Computed properties of Tl2Cu6SeS3 (Cm)

This crystal was modelled from TlCu3Se2 (C2/m) by replacing 75% of the Se by S in an ordered pattern.

Method
Our DFT code relaxed the cell in r2SCAN, with our DFT code's soft PAW datasets, plane waves to 500 eV, Gaussian smearing of 0.02 eV. A copy was also relaxed with the hybrid HSE06 (our DFT code).

Computing times, on virtual CPUs of a shared Intel Xeon server
Method | k-points | One run
r2SCAN (our DFT code) | 6×6×3 | 2.9 min on 1 CPU
r2SCAN+SOC (our DFT code) | 6×6×3 | 5.4 min on 6 CPUs
HSE06 (our DFT code) | 4×4×2 | 2.9 min on 2 CPUs
One run is the wall time to compute the 12-atom cell from scratch, at fixed geometry with those k-points, plus any analysis of its bands, orbitals and charges, which differs between methods. Semilocal runs correct the energies, forces and stresses of HSE06 (our DFT code) for a coarse k-mesh, and a single run's time leaves them out.

Spin-orbit coupling is left out of the properties listed below, though the crystal holds Tl. The formation energy's elemental references include the S8 molecule. The HSE06 k-mesh is coarse, which can put its gap about 0.05 eV off.

Structure
{"space_group": "Cm (No. 8)", "abc_angstrom": [14.43, 3.84, 8.559], "angles": [90, 110.8, 90], "sites": [["Cu", "2a", 0.0609, 0, 0.4075], ["Cu", "2a", 0.9435, 0, 0.5944], ["Cu", "2a", 0.3066, 0, 0.5561], ["Cu", "2a", 0.6823, 0, 0.4041], ["Cu", "2a", 0.4158, 0, 0.3748], ["Cu", "2a", 0.5923, 0, 0.6347], ["S", "2a", 0.1876, 0, 0.6664], ["S", "2a", 0.8168, 0, 0.3397], ["Se", "2a", 0.4774, 0, 0.784], ["S", "2a", 0.5216, 0, 0.235], ["Tl", "2a", 0.1418, 0, 0.0572], ["Tl", "2a", 0.8534, 0, 0.9462]]}

Properties
Property | Method and value
Band gap (eV) | r2SCAN gives 0.47, HSE06 gives 1.11
Formation energy (eV/atom) | r2SCAN gives −0.285, HSE06 gives −0.327
Volume per atom (Å³) | r2SCAN gives 18.47, HSE06 gives 19.09
Harmonic-mean electron mass (m_e) | r2SCAN gives 0.384, HSE06 gives 0.382

In r2SCAN the gap is indirect; the valence edge is mainly Cu d, S p and Se p. Local-orbital LDA in the program SIESTA disagrees on the volume per atom, giving 16.96 Å³.

Stability
At 0 K, r2SCAN finds it unstable, with imaginary vibration at the zone centre (down to 32i cm⁻¹). Its r2SCAN energy of mixing from TlCu3Se2 and TlCu3S2 in the C2/m structure is +3 meV/atom.